Monoclinic Co4CrSiO8 from first principles

The starting structure is that of Ni4TiGeO8 (F-43m), with Ti replaced by Cr, Ni replaced by Co, and Ge replaced by Si.

Method
VASP relaxed the atoms and the lattice in PBE+U, with PBE PAW potentials (O, Si, Cr_pv, Co), a 520 eV cutoff, Gaussian smearing of 0.05 eV, U = 3.7 eV on Cr d, U = 3.32 eV on Co d and 5×5×5 k-points along the computed cell's own vectors. r2SCAN was run once at that geometry, with no U, from the same starting spins. Its potential for Cr has the 3p shell in the core. The spins are collinear and spin–orbit coupling is left out, so no moment has an orbital part. An atom's moment is the part within a sphere round it, so the atoms' moments needn't add up to the cell's. In a test, such moments on V to Ni lay typically 0.2 to 0.4 μB from measured ordered moments. In a test, a search of spin orders like the one below ended with antiparallel spins for three in four known antiferromagnets, and with parallel ones for seven in eight ferromagnets.

Computing times, on virtual CPUs of a shared server
Method | k-points | Work | Runs | Total CPU time
PBE+U (VASP) | 5×5×5 | 1 cell of 14 atoms, relaxed | 46 | 14 h
r2SCAN (VASP) | 5×5×5 | 1 cell of 14 atoms, fixed geometry | 1 | 3.1 h
A total includes any relaxation, mostly from another method's geometry, and further runs for band edges, spin states, other properties or references, whose cells and meshes can differ.

The relaxed crystal lies within 0.1 Å of the higher symmetry F-43m. In a test of crystals so near a higher symmetry, about one in twenty had stopped over 1 meV per atom short of its minimum. The PBE+U formation energy is against the pure elements, each relaxed by the same method but with no U on Cr or Co. It includes the fitted corrections of Wang et al. (2021) that the Materials Project uses: −0.687 eV for each O, −1.999 eV for each Cr and −1.638 eV for each Co. In a test on known compounds, such values lay typically 0.05 eV per atom from measured enthalpies, and over 0.18 in one case of ten. It doesn't show whether the crystal is stable against other compounds.

Results
Net spin moment of the 14-atom cell: PBE+U gives 2.00 μB, r2SCAN gives 2.00 μB
Formation energy: PBE+U gives −1.828 eV/atom
Volume: PBE+U gives 10.26 Å³ per atom

In PBE+U the state given has antiparallel spins that don't cancel, and a gap at the computed k-points. Its spins started with sizes of 4 μB on Cr and 4 μB on Co. The crystal was first relaxed from a start with parallel spins, and two other patterns of signs were then tried at that geometry. The lower lay 195 meV per atom of Co or Cr below the first state, so it was relaxed in its turn and was taken further. The first had parallel spins, with a net moment of 14.00 μB for this cell. An order that wasn't tried may lie lower. While the symmetry was kept, the lowest of these states had partly filled d levels and no gap. So it was relaxed again with no symmetry, which lets the d orbitals fill otherwise. That lowered it by 93 meV per atom, and gave the structure and values here. The orders weren't compared again. Any distortions of under 0.02 Å were then averaged out. The crystal started in the space group F-43m and ended in C2. That change may belong to this one state at 0 K, and need not be seen in a sample.

Structure
The crystal is monoclinic (C2). Its 14-atom cell in extended XYZ format, in Å:
14
Lattice="0.0004 4.1592 4.1594 4.1518 0 4.1598 4.1514 4.1592 0.0003" pbc="T T T"
O 1.062 3.11 3.103
O 1.051 1.053 1.048
O 3.106 1.053 3.087
O 3.095 3.11 1.032
O 5.257 3.033 3.032
O 5.261 5.252 5.249
O 3.048 5.252 3.045
O 3.052 3.033 5.263
Si 6.23 6.225 6.227
Cr 4.155 4.156 8.307
Co 3.119 5.187 5.181
Co 3.125 3.117 3.111
Co 5.184 3.117 5.184
Co 5.19 5.187 3.114

Spin moments in μB, in the same order of atoms:
PBE+U: −0.05 −0.06 0.00 −0.01 −0.03 −0.04 0.04 0.03 0.00 2.08 2.70 2.70 −2.70 −2.70
r2SCAN: −0.05 −0.03 0.03 0.03 −0.05 −0.03 0.05 0.04 0.00 1.95 2.68 2.61 −2.65 −2.65